Crystal record: FeCo2Cu (P4/mmm)

This crystal was built from FeCo2Pd (P4/mmm; itself made from Co by substitution) by replacing Pd by Cu.

Method
GPAW relaxed the cell in PBEsol, with GPAW's PBE PAW data sets, plane waves to 650 eV, Gaussian smearing of 0.1 eV. That geometry also served for r2SCAN (VASP). A copy was also relaxed with the machine-learned potential PET-OMat-S and LDA (VASP).

Computing times, on virtual CPUs of a shared server
Method | k-points | One run
PBEsol (GPAW) | 11×11×11 | 2.8 min on 8 CPUs
LDA (VASP) | 11×11×11 | not given
r2SCAN (VASP) | 11×11×11 | not given
PET-OMat-S | n/a | under 1 s on 1 CPU
One run is the wall time to compute the 4-atom cell from scratch, at fixed geometry with those k-points, plus any analysis of its bands, orbitals and charges, which differs between methods.

The density of states is a broadened average over interpolated bands, and can be 20% or more from the value at the Fermi level itself. The Fermi velocity is from interpolated bands, which at times puts it 10 to 20% too low. Bulk FeCo2Cu was computed with parallel spins. At its relaxed geometry under PBEsol, one antiparallel start ends about 130 meV per magnetic atom higher, and no other order was tried.

Structure
data_FeCo2Cu
_symmetry_space_group_name_H-M 'P4/mmm'
_symmetry_Int_Tables_number 123
_cell_length_a 3.553
_cell_length_b 3.553
_cell_length_c 3.464
_cell_angle_alpha 90
_cell_angle_beta 90
_cell_angle_gamma 90
loop_
_atom_site_label
_atom_site_fract_x
_atom_site_fract_y
_atom_site_fract_z
Fe1 0.5 0.5 0.5
Co1 0 0.5 0
Cu1 0 0 0.5

Properties
Property | PBEsol | PET-OMat-S | r2SCAN | LDA
Formation energy (eV/atom) | 0.082 | 0.066 | n/a | n/a
Spin moment per atom (μB) | 1.48 | n/a | 1.59 | 1.37
Volume per atom (Å³) | 10.93 | 11.29 | n/a | 10.42
Bulk modulus (GPa) | n/a | 174 | n/a | n/a
Density of states at E_F (states/eV per atom) | 0.72 | n/a | 0.49 | 0.86
Mean Fermi velocity (10⁵ m/s) | 3.4 | n/a | 4.8 | 2.9

It has no band gap in PBEsol, and the states at the Fermi level are mainly Co d.

Stability
At 0 K, PET-OMat-S finds no imaginary vibration in a supercell of 32 atoms. In PBEsol it is unstable against its elements.